Relaxed structures: C10H8I2N2Pt

Hydrostatic pressure was applied to C10H8I2N2Pt. The atoms and the lattice relaxed at each pressure.

C10H8I2N2Pt (C2/c), relaxed in HSE06+D3 (VASP):
{"group": "C2/c", "cell": {"a": 17.512, "b": 9.847, "c": 7.654, "beta": 112.35}, "sites": [["C", "8f", 0.0417, 0.0972, 0.8217], ["C", "8f", 0.0846, 0.215, 0.8992], ["C", "8f", 0.1523, 0.0353, 0.5075], ["C", "8f", 0.1634, 0.2054, 0.0361], ["C", "8f", 0.1981, 0.0783, 0.0894], ["H", "8f", 0.0567, 0.3135, 0.8554], ["H", "8f", 0.1766, 0.1369, 0.5448], ["H", "8f", 0.1967, 0.2965, 0.1005], ["H", "8f", 0.24, 0.4338, 0.8059], ["I", "8f", 0.1022, 0.3766, 0.429], ["N", "8f", 0.0754, 0.027, 0.378], ["Pt", "4e", 0, 0.1868, 0.25]]}

C10H8I2N2Pt (C2/c), relaxed in r2SCAN+D3(BJ)-ATM (our DFT code):
{"group": "C2/c", "cell": {"a": 17.244, "b": 9.816, "c": 7.526, "beta": 110.77}, "sites": [["C", "8f", 0.0414, 0.098, 0.8215], ["C", "8f", 0.0841, 0.2163, 0.8995], ["C", "8f", 0.152, 0.0353, 0.5074], ["C", "8f", 0.1628, 0.207, 0.0355], ["C", "8f", 0.1976, 0.0792, 0.0882], ["H", "8f", 0.056, 0.3149, 0.856], ["H", "8f", 0.1765, 0.137, 0.5448], ["H", "8f", 0.1959, 0.2984, 0.0997], ["H", "8f", 0.2404, 0.433, 0.8082], ["I", "8f", 0.1021, 0.3788, 0.4323], ["N", "8f", 0.075, 0.0273, 0.3781], ["Pt", "4e", 0, 0.1874, 0.25]]}

C10H8I2N2Pt (C2/c), at 0.5 GPa, relaxed in HSE06+D3 (VASP):
{"group": "C2/c", "cell": {"a": 17.313, "b": 9.748, "c": 7.446, "beta": 111.6}, "sites": [["C", "8f", 0.042, 0.0966, 0.822], ["C", "8f", 0.0852, 0.2156, 0.8996], ["C", "8f", 0.1531, 0.0371, 0.5095], ["C", "8f", 0.1644, 0.206, 0.0375], ["C", "8f", 0.1992, 0.0777, 0.0916], ["H", "8f", 0.0572, 0.3151, 0.8552], ["H", "8f", 0.1776, 0.1397, 0.5473], ["H", "8f", 0.1979, 0.2981, 0.1023], ["H", "8f", 0.2384, 0.4344, 0.8033], ["I", "8f", 0.1025, 0.3811, 0.4309], ["N", "8f", 0.0758, 0.0287, 0.3792], ["Pt", "4e", 0, 0.1899, 0.25]]}

C10H8I2N2Pt (C2/c), at 0.5 GPa, relaxed in rVV10 (our DFT code):
{"group": "C2/c", "cell": {"a": 17.055, "b": 9.77, "c": 7.298, "beta": 109.85}, "sites": [["C", "8f", 0.0419, 0.0954, 0.8218], ["C", "8f", 0.0851, 0.2152, 0.9008], ["C", "8f", 0.1546, 0.0389, 0.5099], ["C", "8f", 0.1648, 0.2061, 0.0384], ["C", "8f", 0.2004, 0.0772, 0.0913], ["H", "8f", 0.0566, 0.315, 0.8567], ["H", "8f", 0.1797, 0.1416, 0.5473], ["H", "8f", 0.198, 0.2987, 0.104], ["H", "8f", 0.2367, 0.4345, 0.8045], ["I", "8f", 0.1039, 0.3888, 0.4384], ["N", "8f", 0.0764, 0.031, 0.3797], ["Pt", "4e", 0, 0.1945, 0.25]]}

C10H8I2N2Pt (C2/c), at 0.5 GPa, relaxed in r2SCAN+D3(BJ) (our DFT code):
{"group": "C2/c", "cell": {"a": 16.973, "b": 9.726, "c": 7.321, "beta": 109.99}, "sites": [["C", "8f", 0.0418, 0.0966, 0.822], ["C", "8f", 0.0849, 0.2161, 0.9008], ["C", "8f", 0.1537, 0.0377, 0.5091], ["C", "8f", 0.1644, 0.2068, 0.0381], ["C", "8f", 0.1997, 0.0779, 0.0906], ["H", "8f", 0.0563, 0.3156, 0.8573], ["H", "8f", 0.1786, 0.1402, 0.5464], ["H", "8f", 0.1976, 0.299, 0.1036], ["H", "8f", 0.2376, 0.4343, 0.8055], ["I", "8f", 0.1027, 0.3835, 0.4352], ["N", "8f", 0.0758, 0.0296, 0.3792], ["Pt", "4e", 0, 0.1911, 0.25]]}

C10H8I2N2Pt (C2/c), at 0.5 GPa, relaxed in r2SCAN+D3(BJ)-ATM (our DFT code):
{"group": "C2/c", "cell": {"a": 17.017, "b": 9.745, "c": 7.364, "beta": 110.14}, "sites": [["C", "8f", 0.0417, 0.0969, 0.8219], ["C", "8f", 0.0847, 0.2161, 0.9006], ["C", "8f", 0.1534, 0.0371, 0.5091], ["C", "8f", 0.1641, 0.2068, 0.0377], ["C", "8f", 0.1993, 0.0782, 0.0904], ["H", "8f", 0.0563, 0.3154, 0.8568], ["H", "8f", 0.1781, 0.1395, 0.5465], ["H", "8f", 0.1973, 0.2989, 0.1029], ["H", "8f", 0.2382, 0.434, 0.8055], ["I", "8f", 0.1026, 0.3825, 0.4347], ["N", "8f", 0.0756, 0.0291, 0.3791], ["Pt", "4e", 0, 0.1903, 0.25]]}

C10H8I2N2Pt (C2/c), at 1 GPa, relaxed in HSE06+D3 (VASP):
{"group": "C2/c", "cell": {"a": 17.115, "b": 9.677, "c": 7.33, "beta": 110.97}, "sites": [["C", "8f", 0.0422, 0.0963, 0.8223], ["C", "8f", 0.0855, 0.2162, 0.9002], ["C", "8f", 0.154, 0.0384, 0.5102], ["C", "8f", 0.1651, 0.2065, 0.039], ["C", "8f", 0.2003, 0.0774, 0.0928], ["H", "8f", 0.0572, 0.3164, 0.8556], ["H", "8f", 0.1788, 0.1416, 0.548], ["H", "8f", 0.1986, 0.2992, 0.1047], ["H", "8f", 0.237, 0.4348, 0.8014], ["I", "8f", 0.1028, 0.3842, 0.4326], ["N", "8f", 0.0762, 0.0299, 0.3796], ["Pt", "4e", 0, 0.192, 0.25]]}

C10H8I2N2Pt (C2/c), at 1 GPa, relaxed in rVV10 (our DFT code):
{"group": "C2/c", "cell": {"a": 16.875, "b": 9.718, "c": 7.201, "beta": 109.24}, "sites": [["C", "8f", 0.0421, 0.0953, 0.8221], ["C", "8f", 0.0854, 0.2158, 0.9011], ["C", "8f", 0.1551, 0.0396, 0.5114], ["C", "8f", 0.1653, 0.2067, 0.0397], ["C", "8f", 0.201, 0.0772, 0.0931], ["H", "8f", 0.0568, 0.3161, 0.8565], ["H", "8f", 0.1803, 0.1428, 0.5494], ["H", "8f", 0.1985, 0.2998, 0.1059], ["H", "8f", 0.236, 0.4345, 0.8018], ["I", "8f", 0.1041, 0.3906, 0.4396], ["N", "8f", 0.0766, 0.0317, 0.3806], ["Pt", "4e", 0, 0.1958, 0.25]]}

C10H8I2N2Pt (C2/c), at 1 GPa, relaxed in r2SCAN+D3(BJ) (our DFT code):
{"group": "C2/c", "cell": {"a": 16.802, "b": 9.671, "c": 7.208, "beta": 109.55}, "sites": [["C", "8f", 0.042, 0.0963, 0.8224], ["C", "8f", 0.0852, 0.2165, 0.9019], ["C", "8f", 0.1547, 0.0386, 0.5105], ["C", "8f", 0.1652, 0.2071, 0.0403], ["C", "8f", 0.2009, 0.0777, 0.0926], ["H", "8f", 0.0564, 0.3165, 0.8581], ["H", "8f", 0.1798, 0.1417, 0.548], ["H", "8f", 0.1985, 0.2999, 0.1065], ["H", "8f", 0.2361, 0.4345, 0.803], ["I", "8f", 0.1031, 0.3858, 0.4372], ["N", "8f", 0.0763, 0.0306, 0.3801], ["Pt", "4e", 0, 0.1927, 0.25]]}

C10H8I2N2Pt (C2/c), at 1 GPa, relaxed in r2SCAN+D3(BJ)-ATM (our DFT code):
{"group": "C2/c", "cell": {"a": 16.854, "b": 9.687, "c": 7.24, "beta": 109.68}, "sites": [["C", "8f", 0.0419, 0.0964, 0.8223], ["C", "8f", 0.0851, 0.2163, 0.9015], ["C", "8f", 0.1544, 0.0384, 0.5104], ["C", "8f", 0.1649, 0.207, 0.0396], ["C", "8f", 0.2004, 0.0777, 0.0922], ["H", "8f", 0.0564, 0.3162, 0.8575], ["H", "8f", 0.1793, 0.1413, 0.5479], ["H", "8f", 0.1982, 0.2996, 0.1055], ["H", "8f", 0.2366, 0.4345, 0.8033], ["I", "8f", 0.1031, 0.3852, 0.4366], ["N", "8f", 0.0761, 0.0304, 0.3799], ["Pt", "4e", 0, 0.1922, 0.25]]}

C10H8I2N2Pt (C2/c), at 1.5 GPa, relaxed in HSE06+D3 (VASP):
{"group": "C2/c", "cell": {"a": 16.922, "b": 9.628, "c": 7.238, "beta": 110.58}, "sites": [["C", "8f", 0.0425, 0.0961, 0.8228], ["C", "8f", 0.086, 0.2166, 0.9013], ["C", "8f", 0.155, 0.0392, 0.5121], ["C", "8f", 0.166, 0.2069, 0.0415], ["C", "8f", 0.2015, 0.0771, 0.0954], ["H", "8f", 0.0575, 0.3172, 0.8563], ["H", "8f", 0.18, 0.143, 0.5498], ["H", "8f", 0.1996, 0.3, 0.108], ["H", "8f", 0.2354, 0.435, 0.7982], ["I", "8f", 0.1031, 0.3862, 0.4347], ["N", "8f", 0.0767, 0.0307, 0.3807], ["Pt", "4e", 0, 0.1934, 0.25]]}

C10H8I2N2Pt (C2/c), at 1.5 GPa, relaxed in r2SCAN+D3(BJ) (our DFT code):
{"group": "C2/c", "cell": {"a": 16.669, "b": 9.63, "c": 7.101, "beta": 109.06}, "sites": [["C", "8f", 0.0422, 0.0957, 0.3225], ["C", "8f", 0.0855, 0.2165, 0.4026], ["C", "8f", 0.1554, 0.0397, 0.0111], ["C", "8f", 0.1658, 0.2071, 0.5414], ["C", "8f", 0.2017, 0.0771, 0.5935], ["H", "8f", 0.0564, 0.3168, 0.3588], ["H", "8f", 0.1807, 0.1432, 0.0486], ["H", "8f", 0.1991, 0.3002, 0.6084], ["H", "8f", 0.2349, 0.435, 0.3019], ["I", "8f", 0.1034, 0.3876, 0.9384], ["N", "8f", 0.0766, 0.0316, 0.8805], ["Pt", "4e", 0, 0.1941, 0.75]]}

C10H8I2N2Pt (C2/c), at 1.5 GPa, relaxed in r2SCAN+D3(BJ)-ATM (our DFT code):
{"group": "C2/c", "cell": {"a": 16.722, "b": 9.639, "c": 7.137, "beta": 109.22}, "sites": [["C", "8f", 0.0421, 0.096, 0.8224], ["C", "8f", 0.0854, 0.2166, 0.9022], ["C", "8f", 0.1551, 0.0393, 0.511], ["C", "8f", 0.1655, 0.2072, 0.0408], ["C", "8f", 0.2013, 0.0774, 0.0932], ["H", "8f", 0.0564, 0.3168, 0.8584], ["H", "8f", 0.1803, 0.1427, 0.5485], ["H", "8f", 0.1988, 0.3003, 0.1075], ["H", "8f", 0.2355, 0.4347, 0.8022], ["I", "8f", 0.1032, 0.3872, 0.438], ["N", "8f", 0.0764, 0.0313, 0.3803], ["Pt", "4e", 0, 0.1937, 0.25]]}

C10H8I2N2Pt (C2/c), at 2 GPa, relaxed in HSE06+D3 (VASP):
{"group": "C2/c", "cell": {"a": 16.788, "b": 9.582, "c": 7.131, "beta": 110.07}, "sites": [["C", "8f", 0.0426, 0.0953, 0.8229], ["C", "8f", 0.0862, 0.2164, 0.9017], ["C", "8f", 0.1557, 0.0405, 0.5124], ["C", "8f", 0.1665, 0.2067, 0.0424], ["C", "8f", 0.2023, 0.0764, 0.096], ["H", "8f", 0.0576, 0.3175, 0.8564], ["H", "8f", 0.1809, 0.1447, 0.5502], ["H", "8f", 0.2002, 0.3003, 0.1095], ["H", "8f", 0.2343, 0.4356, 0.7978], ["I", "8f", 0.1032, 0.3884, 0.4362], ["N", "8f", 0.077, 0.0319, 0.381], ["Pt", "4e", 0, 0.195, 0.25]]}

C10H8I2N2Pt (C2/c), at 2 GPa, relaxed in r2SCAN+D3(BJ)-ATM (our DFT code):
{"group": "C2/c", "cell": {"a": 16.596, "b": 9.595, "c": 7.054, "beta": 108.84}, "sites": [["C", "8f", 0.0422, 0.0958, 0.3227], ["C", "8f", 0.0856, 0.217, 0.403], ["C", "8f", 0.1558, 0.04, 0.0118], ["C", "8f", 0.166, 0.2076, 0.5422], ["C", "8f", 0.2021, 0.0772, 0.5943], ["H", "8f", 0.0565, 0.3176, 0.3591], ["H", "8f", 0.1811, 0.1439, 0.0494], ["H", "8f", 0.1994, 0.301, 0.6096], ["H", "8f", 0.2344, 0.4348, 0.301], ["I", "8f", 0.1034, 0.3888, 0.9395], ["N", "8f", 0.0768, 0.0319, 0.8809], ["Pt", "4e", 0, 0.1948, 0.75]]}
